Relaxed structures: TiSi

Shear strain was applied to TiSi between [001] and [100]. The strain is the decrease of the right angle between them, in hundredths of a radian. Only the atoms relaxed in the strained cells.

TiSi (Pnma), relaxed in r2SCAN (our DFT code):
{"group": "Pnma", "cell": {"a": 6.502, "b": 3.635, "c": 4.988}, "sites": [["Si", "4c", 0.0439, 0.25, 0.6447], ["Ti", "4c", 0.176, 0.25, 0.1286]]}

TiSi (Pnma), relaxed in N12 (VASP):
{"group": "Pnma", "cell": {"a": 6.469, "b": 3.582, "c": 4.972}, "sites": [["Si", "4c", 0.0449, 0.25, 0.6442], ["Ti", "4c", 0.174, 0.25, 0.1262]]}

TiSi (Pnma), +1.2% shear strain between [001] and [100], relaxed in r2SCAN (our DFT code):
{"group": "P2_1/m", "cell": {"a": 4.988, "b": 3.635, "c": 6.502, "beta": 90.69}, "sites": [["Si", "2e", 0.1451, 0.25, 0.544], ["Si", "2e", 0.3558, 0.25, 0.0438], ["Ti", "2e", 0.1274, 0.75, 0.8242], ["Ti", "2e", 0.3702, 0.75, 0.3238]]}

TiSi (Pnma), +1.2% shear strain between [001] and [100], relaxed in PBEsol (our DFT code):
{"group": "P2_1/m", "cell": {"a": 4.964, "b": 3.622, "c": 6.452, "beta": 90.69}, "sites": [["Si", "2e", 0.1468, 0.25, 0.5443], ["Si", "2e", 0.3541, 0.25, 0.044], ["Ti", "2e", 0.1281, 0.75, 0.8241], ["Ti", "2e", 0.3693, 0.75, 0.3237]]}

TiSi (Pnma), +1.2% shear strain between [001] and [100], relaxed in N12 (VASP):
{"group": "P2_1/m", "cell": {"a": 4.973, "b": 3.581, "c": 6.47, "beta": 90.69}, "sites": [["Si", "2e", 0.1445, 0.25, 0.5449], ["Si", "2e", 0.3562, 0.25, 0.0449], ["Ti", "2e", 0.1251, 0.75, 0.8261], ["Ti", "2e", 0.3728, 0.75, 0.3259]]}

TiSi (Pnma), +2.4% shear strain between [001] and [100], relaxed in r2SCAN (our DFT code):
{"group": "P2_1/m", "cell": {"a": 4.989, "b": 3.635, "c": 6.503, "beta": 91.38}, "sites": [["Si", "2e", 0.1455, 0.25, 0.5443], ["Si", "2e", 0.3564, 0.25, 0.0438], ["Ti", "2e", 0.1261, 0.75, 0.8245], ["Ti", "2e", 0.369, 0.75, 0.3237]]}

TiSi (Pnma), +2.4% shear strain between [001] and [100], relaxed in PBEsol (our DFT code):
{"group": "P2_1/m", "cell": {"a": 4.964, "b": 3.622, "c": 6.452, "beta": 91.38}, "sites": [["Si", "2e", 0.1473, 0.25, 0.5445], ["Si", "2e", 0.3547, 0.25, 0.044], ["Ti", "2e", 0.1268, 0.75, 0.8244], ["Ti", "2e", 0.3681, 0.75, 0.3236]]}

TiSi (Pnma), +2.4% shear strain between [001] and [100], relaxed in N12 (VASP):
{"group": "P2_1/m", "cell": {"a": 4.973, "b": 3.581, "c": 6.47, "beta": 91.38}, "sites": [["Si", "2e", 0.1448, 0.25, 0.545], ["Si", "2e", 0.3565, 0.25, 0.045], ["Ti", "2e", 0.1241, 0.75, 0.8263], ["Ti", "2e", 0.3718, 0.75, 0.3259]]}

TiSi (Pnma), +3.6% shear strain between [001] and [100], relaxed in r2SCAN (our DFT code):
{"group": "P2_1/m", "cell": {"a": 4.989, "b": 3.635, "c": 6.503, "beta": 92.06}, "sites": [["Si", "2e", 0.1459, 0.25, 0.5445], ["Si", "2e", 0.3569, 0.25, 0.0438], ["Ti", "2e", 0.1249, 0.75, 0.8248], ["Ti", "2e", 0.3678, 0.75, 0.3237]]}

TiSi (Pnma), +3.6% shear strain between [001] and [100], relaxed in PBEsol (our DFT code):
{"group": "P2_1/m", "cell": {"a": 4.965, "b": 3.622, "c": 6.453, "beta": 92.06}, "sites": [["Si", "2e", 0.1477, 0.25, 0.5449], ["Si", "2e", 0.3553, 0.25, 0.044], ["Ti", "2e", 0.1255, 0.75, 0.8247], ["Ti", "2e", 0.3668, 0.75, 0.3236]]}

TiSi (Pnma), +3.6% shear strain between [001] and [100], relaxed in N12 (VASP):
{"group": "P2_1/m", "cell": {"a": 4.973, "b": 3.581, "c": 6.47, "beta": 92.06}, "sites": [["Si", "2e", 0.1451, 0.25, 0.5452], ["Si", "2e", 0.3569, 0.25, 0.0451], ["Ti", "2e", 0.1231, 0.75, 0.8265], ["Ti", "2e", 0.3707, 0.75, 0.3259]]}
